Relaxed structures: Pt2AgAu5

A uniaxial stress strained Pt2AgAu5 along [110]. Positive strain is tensile. Indices refer to the conventional cell of the ordered crystal (I4/mmm). On the cubic axes of the simpler crystal in which Au and Ag aren't told apart, [110] is of the type <100>. The atoms and the rest of the lattice relaxed, so that the only stress is the imposed one.

Pt2AgAu5 (I4/mmm), relaxed in TM (VASP):
{"group": "I4/mmm", "cell": {"a": 5.743, "c": 7.999}, "sites": [["Ag", "2a", 0, 0, 0], ["Au", "2b", 0, 0, 0.5], ["Au", "8f", 0.25, 0.25, 0.25], ["Pt", "4c", 0, 0.5, 0]]}

Pt2AgAu5 (I4/mmm), -1% uniaxial strain along [110], relaxed in r2SCAN (our DFT code):
{"group": "Fmmm", "cell": {"a": 8.09, "b": 8.103, "c": 8.221}, "sites": [["Ag", "4a", 0, 0, 0], ["Au", "4b", 0, 0, 0.5], ["Au", "8d", 0.25, 0, 0.25], ["Au", "8e", 0.25, 0.25, 0], ["Pt", "8c", 0, 0.25, 0.25]]}

Pt2AgAu5 (I4/mmm), -1% uniaxial strain along [110], relaxed in PBEsol (our DFT code):
{"group": "Fmmm", "cell": {"a": 8.001, "b": 8.033, "c": 8.159}, "sites": [["Ag", "4a", 0, 0, 0], ["Au", "4b", 0, 0, 0.5], ["Au", "8d", 0.25, 0, 0.25], ["Au", "8e", 0.25, 0.25, 0], ["Pt", "8c", 0, 0.25, 0.25]]}

Pt2AgAu5 (I4/mmm), -1% uniaxial strain along [110], relaxed in TM (VASP):
{"group": "Fmmm", "cell": {"a": 8.034, "b": 8.041, "c": 8.162}, "sites": [["Ag", "4a", 0, 0, 0], ["Au", "4b", 0, 0, 0.5], ["Au", "8d", 0.25, 0, 0.25], ["Au", "8e", 0.25, 0.25, 0], ["Pt", "8c", 0, 0.25, 0.25]]}

Pt2AgAu5 (I4/mmm), -2% uniaxial strain along [110], relaxed in r2SCAN (our DFT code):
{"group": "Fmmm", "cell": {"a": 8.021, "b": 8.131, "c": 8.257}, "sites": [["Ag", "4a", 0, 0, 0], ["Au", "4b", 0, 0, 0.5], ["Au", "8c", 0, 0.25, 0.25], ["Au", "8e", 0.25, 0.25, 0], ["Pt", "8d", 0.25, 0, 0.25]]}

Pt2AgAu5 (I4/mmm), -2% uniaxial strain along [110], relaxed in PBEsol (our DFT code):
{"group": "Fmmm", "cell": {"a": 7.952, "b": 8.039, "c": 8.197}, "sites": [["Ag", "4a", 0, 0, 0], ["Au", "4b", 0, 0, 0.5], ["Au", "8c", 0, 0.25, 0.25], ["Au", "8e", 0.25, 0.25, 0], ["Pt", "8d", 0.25, 0, 0.25]]}

Pt2AgAu5 (I4/mmm), -2% uniaxial strain along [110], relaxed in TM (VASP):
{"group": "Fmmm", "cell": {"a": 7.96, "b": 8.074, "c": 8.198}, "sites": [["Ag", "4a", 0, 0, 0], ["Au", "4b", 0, 0, 0.5], ["Au", "8c", 0, 0.25, 0.25], ["Au", "8e", 0.25, 0.25, 0], ["Pt", "8d", 0.25, 0, 0.25]]}

Pt2AgAu5 (I4/mmm), -3% uniaxial strain along [110], relaxed in r2SCAN (our DFT code):
{"group": "Fmmm", "cell": {"a": 7.939, "b": 8.173, "c": 8.294}, "sites": [["Ag", "4a", 0, 0, 0], ["Au", "4b", 0, 0, 0.5], ["Au", "8c", 0, 0.25, 0.25], ["Au", "8e", 0.25, 0.25, 0], ["Pt", "8d", 0.25, 0, 0.25]]}

Pt2AgAu5 (I4/mmm), -3% uniaxial strain along [110], relaxed in PBEsol (our DFT code):
{"group": "Fmmm", "cell": {"a": 7.871, "b": 8.082, "c": 8.233}, "sites": [["Ag", "4a", 0, 0, 0], ["Au", "4b", 0, 0, 0.5], ["Au", "8c", 0, 0.25, 0.25], ["Au", "8e", 0.25, 0.25, 0], ["Pt", "8d", 0.25, 0, 0.25]]}

Pt2AgAu5 (I4/mmm), -3% uniaxial strain along [110], relaxed in TM (VASP):
{"group": "Fmmm", "cell": {"a": 7.879, "b": 8.116, "c": 8.233}, "sites": [["Ag", "4a", 0, 0, 0], ["Au", "4b", 0, 0, 0.5], ["Au", "8c", 0, 0.25, 0.25], ["Au", "8e", 0.25, 0.25, 0], ["Pt", "8d", 0.25, 0, 0.25]]}

Pt2AgAu5 (I4/mmm), -3% uniaxial strain along [110], relaxed in HSE06 (our DFT code):
{"group": "Fmmm", "cell": {"a": 7.905, "b": 8.241, "c": 8.26}, "sites": [["Ag", "4a", 0, 0, 0], ["Au", "4b", 0, 0, 0.5], ["Au", "8c", 0, 0.25, 0.25], ["Au", "8e", 0.25, 0.25, 0], ["Pt", "8d", 0.25, 0, 0.25]]}

Pt2AgAu5 (I4/mmm), -3% uniaxial strain along [110], other dimensions held, relaxed in r2SCAN (our DFT code):
{"group": "Fmmm", "cell": {"a": 7.939, "b": 8.051, "c": 8.185}, "sites": [["Ag", "4a", 0, 0, 0], ["Au", "4b", 0, 0, 0.5], ["Au", "8c", 0, 0.25, 0.25], ["Au", "8e", 0.25, 0.25, 0], ["Pt", "8d", 0.25, 0, 0.25]]}

Pt2AgAu5 (I4/mmm), -3% uniaxial strain along [110], other dimensions held, relaxed in PBEsol (our DFT code):
{"group": "Fmmm", "cell": {"a": 7.871, "b": 7.97, "c": 8.114}, "sites": [["Ag", "4a", 0, 0, 0], ["Au", "4b", 0, 0, 0.5], ["Au", "8c", 0, 0.25, 0.25], ["Au", "8e", 0.25, 0.25, 0], ["Pt", "8d", 0.25, 0, 0.25]]}

Pt2AgAu5 (I4/mmm), -3% uniaxial strain along [110], other dimensions held, relaxed in TM (VASP):
{"group": "Fmmm", "cell": {"a": 7.879, "b": 7.999, "c": 8.122}, "sites": [["Ag", "4a", 0, 0, 0], ["Au", "4b", 0, 0, 0.5], ["Au", "8c", 0, 0.25, 0.25], ["Au", "8e", 0.25, 0.25, 0], ["Pt", "8d", 0.25, 0, 0.25]]}
